Relaxed structures: TaRu

In TaRu, every Ru atom was replaced by Al, Co, Cu or Ag. Each began in the structure of TaRu, and the atoms and the lattice relaxed within its symmetry.

TaAl (P4/mmm), relaxed in r2SCAN (VASP):
{"group": "P4/mmm", "cell": {"a": 2.82, "c": 4.168}, "sites": [["Al", "1d", 0.5, 0.5, 0.5], ["Ta", "1a", 0, 0, 0]]}

TaCo (P4/mmm), spin-polarized, not the ground state, relaxed in r2SCAN (VASP):
{"group": "P4/mmm", "cell": {"a": 3.072, "c": 3.074}, "sites": [["Co", "1d", 0.5, 0.5, 0.5], ["Ta", "1a", 0, 0, 0]]}

TaCo (started in P4/mmm), spin-polarized, not the ground state, relaxed in PBEsol (GPAW):
{"group": "Pm-3m", "cell": {"a": 3.044}, "sites": [["Co", "1b", 0.5, 0.5, 0.5], ["Ta", "1a", 0, 0, 0]]}

TaCu (P4/mmm), relaxed in r2SCAN (VASP):
{"group": "P4/mmm", "cell": {"a": 2.775, "c": 3.848}, "sites": [["Cu", "1d", 0.5, 0.5, 0.5], ["Ta", "1a", 0, 0, 0]]}

TaAg (P4/mmm), relaxed in r2SCAN (VASP):
{"group": "P4/mmm", "cell": {"a": 2.826, "c": 4.339}, "sites": [["Ag", "1d", 0.5, 0.5, 0.5], ["Ta", "1a", 0, 0, 0]]}

TaAg (P4/mmm), relaxed in PBEsol (GPAW):
{"group": "P4/mmm", "cell": {"a": 2.806, "c": 4.291}, "sites": [["Ag", "1d", 0.5, 0.5, 0.5], ["Ta", "1a", 0, 0, 0]]}

TaAl (P4/mmm), held on the lattice of TaRu, relaxed in r2SCAN (VASP):
{"group": "P4/mmm", "cell": {"a": 3.053, "c": 3.385}, "sites": [["Al", "1d", 0.5, 0.5, 0.5], ["Ta", "1a", 0, 0, 0]]}

TaAl (P4/mmm), held on the lattice of TaRu, relaxed in PBEsol (GPAW):
{"group": "P4/mmm", "cell": {"a": 3.034, "c": 3.372}, "sites": [["Al", "1d", 0.5, 0.5, 0.5], ["Ta", "1a", 0, 0, 0]]}
